Orthorhombic RuPd4PtSi3 from first principles

This crystal was modelled from RuPd4NiSi3 (Amm2; itself made from Pd2Si by substitution) by replacing Ni by Pt.

Method
We optimised the atoms and lattice with plane-wave PBEsol, keeping the symmetry. For comparison we relaxed it with the hybrid HSE06, the machine-learned potential MACE-MPA-0 and the hybrid HISS.

Computing times, on virtual CPUs of a shared AMD EPYC server
Method | k-points | One run
PBEsol | 8×6×6 | 57 s on 1 CPU
r2SCAN | 8×6×6 | 59 s on 1 CPU
HSE06 | 8×6×6 | 2 min on 6 CPUs
HISS | 8×6×6 | 2.1 min on 6 CPUs
MACE-MPA-0 | n/a | under 1 s on 1 CPU
One run is the wall time to compute the 9-atom cell from scratch, at fixed geometry with those k-points, plus any analysis of its bands, orbitals and charges, which differs between methods.

HSE06 tends to make a metal's bands too wide and its moments too large, so a GGA is often nearer to measurement. HISS tends to make a metal's bands too wide and its moments too large, so a GGA is often nearer to measurement. HISS is a doubly range-separated hybrid on PBE, with exact exchange only at middle range. The density of states is a broadened average over interpolated bands, and can be 20% or more from the value at the Fermi level itself.

Properties
Property | PBEsol | HSE06 | MACE-MPA-0 | HISS
Formation energy (eV/atom) | −0.655 | −0.770 | −0.607 | n/a
Volume per atom (Å³) | 14.00 | 14.08 | 14.33 | 13.94
Bulk modulus (GPa) | 205 | n/a | 186 | n/a
Density of states at E_F (states/eV per atom) | 0.40 | 0.27 | n/a | 0.23
Shear modulus (GPa) | 63 | n/a | 59 | n/a
Debye temperature from elasticity (K) | 339 | n/a | 328 | n/a
Highest phonon at Γ (cm⁻¹) | 402 | n/a | 370 | n/a

It has no band gap in PBEsol. It has none in HSE06 or HISS either.

Stability
At 0 K, PBEsol finds no imaginary vibration at the zone centre.

Structure
data_RuPd4PtSi3
_symmetry_space_group_name_H-M 'Amm2'
_symmetry_Int_Tables_number 38
_cell_length_a 3.62
_cell_length_b 10.379
_cell_length_c 6.706
_cell_angle_alpha 90
_cell_angle_beta 90
_cell_angle_gamma 90
loop_
_atom_site_label
_atom_site_fract_x
_atom_site_fract_y
_atom_site_fract_z
Si1 0 0.1526 0.484
Si2 0.5 0 0.0021
Pt1 0 0 0.7439
Ru1 0.5 0 0.3819
Pd1 0 0.1368 0.1223
Pd2 0.5 0.2855 0.3298